Relaxed structures: In2SnGeTe4

In In2SnGeTe4, every Te atom was replaced by S or Se. Each began in the structure of In2SnGeTe4, and the atoms and the lattice relaxed within its symmetry.

In2SnGeTe4 (P2/m), relaxed in PBEsol (our DFT code):
{"group": "P2/m", "cell": {"a": 7.482, "b": 4.354, "c": 7.497, "beta": 109.21}, "sites": [["Ge", "1g", 0.5, 0, 0.5], ["In", "1a", 0, 0, 0], ["In", "1f", 0, 0.5, 0.5], ["Sn", "1e", 0.5, 0.5, 0], ["Te", "2m", 0.2529, 0, 0.7412], ["Te", "2n", 0.2598, 0.5, 0.2643]]}

In2SnGeTe4 (P2/m), relaxed in LDA (VASP):
{"group": "P2/m", "cell": {"a": 7.421, "b": 4.328, "c": 7.443, "beta": 109.25}, "sites": [["Ge", "1g", 0.5, 0, 0.5], ["In", "1a", 0, 0, 0], ["In", "1f", 0, 0.5, 0.5], ["Sn", "1e", 0.5, 0.5, 0], ["Te", "2m", 0.252, 0, 0.7414], ["Te", "2n", 0.2585, 0.5, 0.2634]]}

In2SnGeTe4 (P2/m), relaxed in HISS+SOC (our DFT code):
{"group": "P2/m", "cell": {"a": 7.535, "b": 4.366, "c": 7.552, "beta": 108.73}, "sites": [["Ge", "1g", 0.5, 0, 0.5], ["In", "1a", 0, 0, 0], ["In", "1f", 0, 0.5, 0.5], ["Sn", "1e", 0.5, 0.5, 0], ["Te", "2m", 0.2518, 0, 0.7418], ["Te", "2n", 0.2582, 0.5, 0.2644]]}

In2SnGeS4 (P2/m), unstable to distortion according to a learned potential, relaxed in PBEsol (our DFT code):
{"group": "P2/m", "cell": {"a": 6.819, "b": 3.911, "c": 6.833, "beta": 108.85}, "sites": [["Ge", "1g", 0.5, 0, 0.5], ["In", "1a", 0, 0, 0], ["In", "1f", 0, 0.5, 0.5], ["S", "2m", 0.2494, 0, 0.7363], ["S", "2n", 0.2599, 0.5, 0.267], ["Sn", "1e", 0.5, 0.5, 0]]}

In2SnGeS4 (P2/m), unstable to distortion according to a learned potential, relaxed in HSE06 (our DFT code):
{"group": "P2/m", "cell": {"a": 6.836, "b": 3.953, "c": 6.94, "beta": 108.65}, "sites": [["Ge", "1g", 0.5, 0, 0.5], ["In", "1a", 0, 0, 0], ["In", "1f", 0, 0.5, 0.5], ["S", "2m", 0.2466, 0, 0.7305], ["S", "2n", 0.2604, 0.5, 0.2735], ["Sn", "1e", 0.5, 0.5, 0]]}

In2SnGeSe4 (P2/m), unstable to distortion according to a learned potential, relaxed in PBEsol (our DFT code):
{"group": "P2/m", "cell": {"a": 7.086, "b": 4.081, "c": 7.095, "beta": 109.08}, "sites": [["Ge", "1g", 0.5, 0, 0.5], ["In", "1a", 0, 0, 0], ["In", "1e", 0.5, 0.5, 0], ["Se", "2m", 0.2621, 0, 0.7492], ["Se", "2n", 0.2653, 0.5, 0.2594], ["Sn", "1f", 0, 0.5, 0.5]]}

In2SnGeSe4 (P2/m), unstable to distortion according to a learned potential, relaxed in LDA (VASP):
{"group": "P2/m", "cell": {"a": 7.024, "b": 4.054, "c": 7.041, "beta": 109.14}, "sites": [["Ge", "1g", 0.5, 0, 0.5], ["In", "1a", 0, 0, 0], ["In", "1e", 0.5, 0.5, 0], ["Se", "2m", 0.2617, 0, 0.7499], ["Se", "2n", 0.2644, 0.5, 0.2582], ["Sn", "1f", 0, 0.5, 0.5]]}

In2SnGeSe4 (P2/m), unstable to distortion according to a learned potential, relaxed in HSE06 (our DFT code):
{"group": "P2/m", "cell": {"a": 7.135, "b": 4.117, "c": 7.149, "beta": 108.34}, "sites": [["Ge", "1g", 0.5, 0, 0.5], ["In", "1a", 0, 0, 0], ["In", "1e", 0.5, 0.5, 0], ["Se", "2m", 0.2617, 0, 0.7504], ["Se", "2n", 0.2683, 0.5, 0.2584], ["Sn", "1f", 0, 0.5, 0.5]]}

In2SnGeSe4 (P2/m), unstable to distortion according to a learned potential, relaxed in HISS+SOC (our DFT code):
{"group": "P2/m", "cell": {"a": 7.11, "b": 4.104, "c": 7.125, "beta": 108.32}, "sites": [["Ge", "1g", 0.5, 0, 0.5], ["In", "1a", 0, 0, 0], ["In", "1e", 0.5, 0.5, 0], ["Se", "2m", 0.2629, 0, 0.7521], ["Se", "2n", 0.2684, 0.5, 0.2569], ["Sn", "1f", 0, 0.5, 0.5]]}
